Computed properties of CaZnSSe (Pmm2)

This crystal was derived from MgZnSSe (Pmm2; itself made from ZnS by substitution) by replacing Mg by Ca.

Our DFT code relaxed the cell in r2SCAN, with our DFT code's soft PAW datasets, plane waves to 500 eV, Gaussian smearing of 0.02 eV. That geometry also served for G0W0@HSE06 (VASP). A copy was also relaxed with PBEsol (our DFT code) and the machine-learned potential PET-OMat-S.

Computing times, on virtual CPUs of a shared AMD EPYC server
Method | k-points | One run
r2SCAN (our DFT code) | 8×7×5 | 41 s on 1 CPU
PBEsol (our DFT code) | 8×7×5 | 20 s on 1 CPU
HSE06 (our DFT code) | 4×4×3 | 38 s on 1 CPU
G0W0@HSE06 (VASP) | 4×4×3 | not given
evGW0@r2SCAN (VASP) | 3×3×2 | not given
PET-OMat-S | n/a | under 1 s on 1 CPU
One run is the wall time to compute the 4-atom cell from scratch, at fixed geometry with those k-points, plus any analysis of its bands, orbitals and charges, which differs between methods.

The G0W0@HSE06 gap is rough, as its basis and k-mesh aren't fully converged. The formation energy's elemental references include the S8 molecule.

Orthorhombic, Pmm2 (No. 25), with a = 4.100 Å, b = 4.209 Å, c = 6.159 Å
Ca 1d (1/2, 1/2, 0.515)
S 1c (1/2, 0, 0.788)
Zn 1a (0, 0, 0.990)
Se 1b (0, 1/2, 0.206)

Ca has 2 S at 2.69 and 2 Se at 2.80 Å; Zn has 2 S at 2.40 and 2 Se at 2.49 Å.

At 0 K, r2SCAN finds a vibration that is very soft or unstable.

Band gap (eV): r2SCAN gives 2.06, G0W0@HSE06 gives 3.40, PBEsol gives 1.52
Formation energy (eV/atom): r2SCAN gives −1.413, PBEsol gives −1.196, PET-OMat-S gives −1.221
Volume per atom (Å³): r2SCAN gives 26.57, PBEsol gives 25.95, PET-OMat-S gives 27.28
Mean static permittivity: PBEsol gives 8.6
Bulk modulus (GPa): PET-OMat-S gives 45
Harmonic-mean electron mass (m_e): r2SCAN gives 0.243, PBEsol gives 0.220
Long-wavelength refractive index: PBEsol gives 2.31

In r2SCAN the gap is indirect; the valence edge is mainly Se p and S p. The self-consistent evGW0@r2SCAN in the program VASP gives a band gap of 3.31 eV.